Relaxed structures: ReB2

One point defect at a time was put into ReB2: B vacancy; B-on-Re antisite; O interstitial. The perfect cell has 54 atoms. Its lattice was held, and the atoms relaxed.

A neutral B vacancy in ReB2 (P63/mmc), 54-atom cell, relaxed in r2SCAN (VASP):
{"group": "R3m", "cell": {"a": 8.721, "c": 22.414}, "sites": [["B", "3a", 0, 0, 0.1276], ["B", "3a", 0, 0, 0.4607], ["B", "3a", 0, 0, 0.5955], ["B", "3a", 0, 0, 0.7937], ["B", "3a", 0, 0, 0.9277], ["B", "9b", 0.1083, 0.2167, 0.2943], ["B", "9b", 0.1104, 0.2208, 0.0953], ["B", "9b", 0.1106, 0.5553, 0.2935], ["B", "9b", 0.1109, 0.5554, 0.0954], ["B", "9b", 0.111, 0.222, 0.9602], ["B", "9b", 0.1111, 0.5555, 0.4284], ["B", "18c", 0.0004, 0.3291, 0.2621], ["B", "18c", 0.0008, 0.3335, 0.127], ["Re", "3a", 0, 0, 0.0266], ["Re", "3a", 0, 0, 0.3615], ["Re", "3a", 0, 0, 0.6946], ["Re", "9b", 0.1091, 0.5546, 0.5279], ["Re", "9b", 0.1108, 0.2217, 0.5281], ["Re", "9b", 0.111, 0.222, 0.1931], ["Re", "18c", 0.0001, 0.3334, 0.0279]]}

A neutral B vacancy in ReB2 (P63/mmc), 54-atom cell, relaxed in PBEsol (VASP):
{"group": "R3m", "cell": {"a": 8.686, "c": 22.392}, "sites": [["B", "3a", 0, 0, 0.1275], ["B", "3a", 0, 0, 0.4609], ["B", "3a", 0, 0, 0.5954], ["B", "3a", 0, 0, 0.7938], ["B", "3a", 0, 0, 0.9277], ["B", "9b", 0.1075, 0.215, 0.2942], ["B", "9b", 0.1104, 0.2208, 0.0952], ["B", "9b", 0.1105, 0.5552, 0.2935], ["B", "9b", 0.1109, 0.5554, 0.0954], ["B", "9b", 0.111, 0.2221, 0.9602], ["B", "9b", 0.111, 0.5555, 0.4283], ["B", "18c", 0.0005, 0.3291, 0.262], ["B", "18c", 0.0007, 0.3334, 0.1271], ["Re", "3a", 0, 0, 0.0266], ["Re", "3a", 0, 0, 0.3618], ["Re", "3a", 0, 0, 0.6946], ["Re", "9b", 0.1092, 0.5546, 0.5279], ["Re", "9b", 0.1108, 0.2216, 0.1932], ["Re", "9b", 0.1109, 0.2218, 0.5282], ["Re", "18c", 0.0003, 0.3336, 0.0278]]}

A neutral B-on-Re antisite in ReB2 (P63/mmc), 54-atom cell, relaxed in r2SCAN (VASP):
{"group": "R3m", "cell": {"a": 8.721, "c": 22.414}, "sites": [["B", "3a", 0, 0, 0.1274], ["B", "3a", 0, 0, 0.2585], ["B", "3a", 0, 0, 0.33], ["B", "3a", 0, 0, 0.4613], ["B", "3a", 0, 0, 0.597], ["B", "3a", 0, 0, 0.7948], ["B", "3a", 0, 0, 0.9288], ["B", "9b", 0.1094, 0.2188, 0.2936], ["B", "9b", 0.1104, 0.2209, 0.4308], ["B", "9b", 0.1105, 0.221, 0.7627], ["B", "9b", 0.1107, 0.5553, 0.7617], ["B", "9b", 0.1107, 0.2215, 0.6277], ["B", "9b", 0.111, 0.2221, 0.9612], ["B", "18c", 0.0001, 0.3331, 0.461], ["B", "18c", 0.0003, 0.3327, 0.2626], ["Re", "3a", 0, 0, 0.0281], ["Re", "3a", 0, 0, 0.6954], ["Re", "9b", 0.1094, 0.5547, 0.8607], ["Re", "9b", 0.1104, 0.2209, 0.5283], ["Re", "9b", 0.1106, 0.5553, 0.5286], ["Re", "18c", 0.0011, 0.3333, 0.6952]]}

A neutral B-on-Re antisite in ReB2 (P63/mmc), 54-atom cell, relaxed in PBEsol (VASP):
{"group": "R3m", "cell": {"a": 8.686, "c": 22.392}, "sites": [["B", "3a", 0, 0, 0.1274], ["B", "3a", 0, 0, 0.2594], ["B", "3a", 0, 0, 0.3318], ["B", "3a", 0, 0, 0.4615], ["B", "3a", 0, 0, 0.5968], ["B", "3a", 0, 0, 0.7947], ["B", "3a", 0, 0, 0.9288], ["B", "9b", 0.1096, 0.2193, 0.2937], ["B", "9b", 0.1099, 0.2198, 0.4303], ["B", "9b", 0.1105, 0.221, 0.7626], ["B", "9b", 0.1107, 0.2214, 0.6277], ["B", "9b", 0.1108, 0.5554, 0.7617], ["B", "9b", 0.111, 0.222, 0.9613], ["B", "18c", 0.0002, 0.333, 0.4609], ["B", "18c", 0.0003, 0.3327, 0.2625], ["Re", "3a", 0, 0, 0.0281], ["Re", "3a", 0, 0, 0.6953], ["Re", "9b", 0.1098, 0.5549, 0.8609], ["Re", "9b", 0.1105, 0.221, 0.5282], ["Re", "9b", 0.1106, 0.5553, 0.5285], ["Re", "18c", 0, 0.3342, 0.3618]]}

A neutral O interstitial in ReB2 (P63/mmc), 54-atom cell, relaxed in r2SCAN (VASP):
{"group": "C2/m", "cell": {"a": 15.105, "b": 8.721, "c": 9.01, "beta": 123.98}, "sites": [["B", "4i", 0.0707, 0, 0.5466], ["B", "4i", 0.0736, 0.5, 0.9566], ["B", "4i", 0.0948, 0.5, 0.4491], ["B", "4i", 0.1256, 0, 0.0478], ["B", "4i", 0.204, 0, 0.9523], ["B", "4i", 0.2395, 0.5, 0.5475], ["B", "8j", 0.0395, 0.1685, 0.9514], ["B", "8j", 0.0717, 0.3341, 0.5473], ["B", "8j", 0.0943, 0.1669, 0.451], ["B", "8j", 0.1363, 0.3236, 0.0519], ["B", "8j", 0.2096, 0.334, 0.9518], ["B", "8j", 0.2368, 0.1667, 0.5478], ["O", "2b", 0, 0.5, 0], ["Re", "4i", 0.0271, 0, 0.7501], ["Re", "4i", 0.1475, 0.5, 0.2547], ["Re", "4i", 0.195, 0.5, 0.7487], ["Re", "8j", 0.0306, 0.3312, 0.7484], ["Re", "8j", 0.1388, 0.1683, 0.25], ["Re", "8j", 0.1917, 0.168, 0.7478]]}

A neutral O interstitial in ReB2 (P63/mmc), 54-atom cell, relaxed in PBEsol (VASP):
{"group": "C2/m", "cell": {"a": 15.045, "b": 8.686, "c": 8.992, "beta": 123.9}, "sites": [["B", "4i", 0.0708, 0, 0.5469], ["B", "4i", 0.0742, 0.5, 0.9564], ["B", "4i", 0.0948, 0.5, 0.449], ["B", "4i", 0.1257, 0, 0.0481], ["B", "4i", 0.204, 0, 0.9519], ["B", "4i", 0.2394, 0.5, 0.5477], ["B", "8j", 0.0394, 0.1683, 0.9513], ["B", "8j", 0.0718, 0.3341, 0.5474], ["B", "8j", 0.0943, 0.1668, 0.451], ["B", "8j", 0.1362, 0.3231, 0.052], ["B", "8j", 0.2096, 0.3341, 0.9516], ["B", "8j", 0.2369, 0.1668, 0.5479], ["O", "2b", 0, 0.5, 0], ["Re", "4i", 0.0271, 0, 0.75], ["Re", "4i", 0.1471, 0.5, 0.2545], ["Re", "4i", 0.195, 0.5, 0.7487], ["Re", "8j", 0.0304, 0.3312, 0.7483], ["Re", "8j", 0.1388, 0.1682, 0.2501], ["Re", "8j", 0.1917, 0.1678, 0.7478]]}
